Relaxed structures: HfTiSe2Te2

In HfTiSe2Te2, every Ti atom was replaced by V, Zr, Nb or Sn. Each began in the structure of HfTiSe2Te2, and the atoms and the lattice relaxed within its symmetry.

HfTiSe2Te2 (P-3m1), relaxed in LDA (VASP):
{"group": "P-3m1", "cell": {"a": 3.628, "c": 12.308}, "sites": [["Hf", "1b", 0, 0, 0.5], ["Se", "2d", "1/3", "2/3", 0.1191], ["Te", "2d", "1/3", "2/3", 0.653], ["Ti", "1a", 0, 0, 0]]}

HfTiSe2Te2 (P-3m1), relaxed in rev-vdW-DF2 (CP2K):
{"group": "P-3m1", "cell": {"a": 3.768, "c": 12.76}, "sites": [["Hf", "1b", 0, 0, 0.5], ["Se", "2d", "1/3", "2/3", 0.1144], ["Te", "2d", "1/3", "2/3", 0.6458], ["Ti", "1a", 0, 0, 0]]}

HfVSe2Te2 (P-3m1), spin-polarized, unstable to distortion according to a learned potential, relaxed in r2SCAN+D3(BJ) (our DFT code):
{"group": "P-3m1", "cell": {"a": 3.729, "c": 12.432}, "sites": [["Hf", "1b", 0, 0, 0.5], ["Se", "2d", "1/3", "2/3", 0.1118], ["Te", "2d", "1/3", "2/3", 0.6491], ["V", "1a", 0, 0, 0]]}

HfVSe2Te2 (P-3m1), spin-polarized, unstable to distortion according to a learned potential, relaxed in rVV10 (our DFT code):
{"group": "P-3m1", "cell": {"a": 3.76, "c": 12.583}, "sites": [["Hf", "1b", 0, 0, 0.5], ["Se", "2d", "1/3", "2/3", 0.1125], ["Te", "2d", "1/3", "2/3", 0.6507], ["V", "1a", 0, 0, 0]]}

HfVSe2Te2 (P-3m1), spin-polarized, unstable to distortion according to a learned potential, relaxed in LDA (VASP):
{"group": "P-3m1", "cell": {"a": 3.586, "c": 12.175}, "sites": [["Hf", "1b", 0, 0, 0.5], ["Se", "2d", "1/3", "2/3", 0.1161], ["Te", "2d", "1/3", "2/3", 0.6565], ["V", "1a", 0, 0, 0]]}

HfZrSe2Te2 (P-3m1), relaxed in rVV10 (our DFT code):
{"group": "P-3m1", "cell": {"a": 3.895, "c": 13.008}, "sites": [["Hf", "1b", 0, 0, 0.5], ["Se", "2d", "1/3", "2/3", 0.1208], ["Te", "2d", "1/3", "2/3", 0.6409], ["Zr", "1a", 0, 0, 0]]}

HfZrSe2Te2 (P-3m1), relaxed in LDA (VASP):
{"group": "P-3m1", "cell": {"a": 3.754, "c": 12.494}, "sites": [["Hf", "1b", 0, 0, 0.5], ["Se", "2d", "1/3", "2/3", 0.1256], ["Te", "2d", "1/3", "2/3", 0.6454], ["Zr", "1a", 0, 0, 0]]}

HfZrSe2Te2 (P-3m1), relaxed in HSE06+D3(BJ) (our DFT code):
{"group": "P-3m1", "cell": {"a": 3.788, "c": 12.453}, "sites": [["Hf", "1b", 0, 0, 0.5], ["Se", "2d", "1/3", "2/3", 0.1246], ["Te", "2d", "1/3", "2/3", 0.6452], ["Zr", "1a", 0, 0, 0]]}

HfNbSe2Te2 (P-3m1), relaxed in r2SCAN+D3(BJ) (our DFT code):
{"group": "P-3m1", "cell": {"a": 3.714, "c": 12.98}, "sites": [["Hf", "1b", 0, 0, 0.5], ["Nb", "1a", 0, 0, 0], ["Se", "2d", "1/3", "2/3", 0.1192], ["Te", "2d", "1/3", "2/3", 0.6431]]}

HfNbSe2Te2 (P-3m1), relaxed in rVV10 (our DFT code):
{"group": "P-3m1", "cell": {"a": 3.758, "c": 13.063}, "sites": [["Hf", "1b", 0, 0, 0.5], ["Nb", "1a", 0, 0, 0], ["Se", "2d", "1/3", "2/3", 0.121], ["Te", "2d", "1/3", "2/3", 0.645]]}

HfNbSe2Te2 (P-3m1), relaxed in LDA (VASP):
{"group": "P-3m1", "cell": {"a": 3.6, "c": 12.612}, "sites": [["Hf", "1b", 0, 0, 0.5], ["Nb", "1a", 0, 0, 0], ["Se", "2d", "1/3", "2/3", 0.1261], ["Te", "2d", "1/3", "2/3", 0.6504]]}

HfNbSe2Te2 (P-3m1), relaxed in HSE06+D3(BJ) (our DFT code):
{"group": "P-3m1", "cell": {"a": 3.615, "c": 12.442}, "sites": [["Hf", "1b", 0, 0, 0.5], ["Nb", "1a", 0, 0, 0], ["Se", "2d", "1/3", "2/3", 0.126], ["Te", "2d", "1/3", "2/3", 0.6515]]}

HfSnSe2Te2 (P-3m1), relaxed in LDA (VASP):
{"group": "P-3m1", "cell": {"a": 3.825, "c": 12.38}, "sites": [["Hf", "1b", 0, 0, 0.5], ["Se", "2d", "1/3", "2/3", 0.1276], ["Sn", "1a", 0, 0, 0], ["Te", "2d", "1/3", "2/3", 0.6443]]}

HfNbSe2Te2 (P-3m1), held on the lattice of HfTiSe2Te2, relaxed in r2SCAN+D3(BJ) (our DFT code):
{"group": "P-3m1", "cell": {"a": 3.75, "c": 12.742}, "sites": [["Hf", "1b", 0, 0, 0.5], ["Nb", "1a", 0, 0, 0], ["Se", "2d", "1/3", "2/3", 0.12], ["Te", "2d", "1/3", "2/3", 0.6443]]}

HfNbSe2Te2 (P-3m1), held on the lattice of HfTiSe2Te2, relaxed in rVV10 (our DFT code):
{"group": "P-3m1", "cell": {"a": 3.794, "c": 12.756}, "sites": [["Hf", "1b", 0, 0, 0.5], ["Nb", "1a", 0, 0, 0], ["Se", "2d", "1/3", "2/3", 0.1222], ["Te", "2d", "1/3", "2/3", 0.6466]]}

HfNbSe2Te2 (P-3m1), held on the lattice of HfTiSe2Te2, relaxed in LDA (VASP):
{"group": "P-3m1", "cell": {"a": 3.628, "c": 12.308}, "sites": [["Hf", "1b", 0, 0, 0.5], ["Nb", "1a", 0, 0, 0], ["Se", "2d", "1/3", "2/3", 0.1277], ["Te", "2d", "1/3", "2/3", 0.6521]]}

HfNbSe2Te2 (P-3m1), held on the lattice of HfTiSe2Te2, relaxed in HSE06+D3(BJ) (our DFT code):
{"group": "P-3m1", "cell": {"a": 3.66, "c": 12.277}, "sites": [["Hf", "1b", 0, 0, 0.5], ["Nb", "1a", 0, 0, 0], ["Se", "2d", "1/3", "2/3", 0.1258], ["Te", "2d", "1/3", "2/3", 0.6518]]}
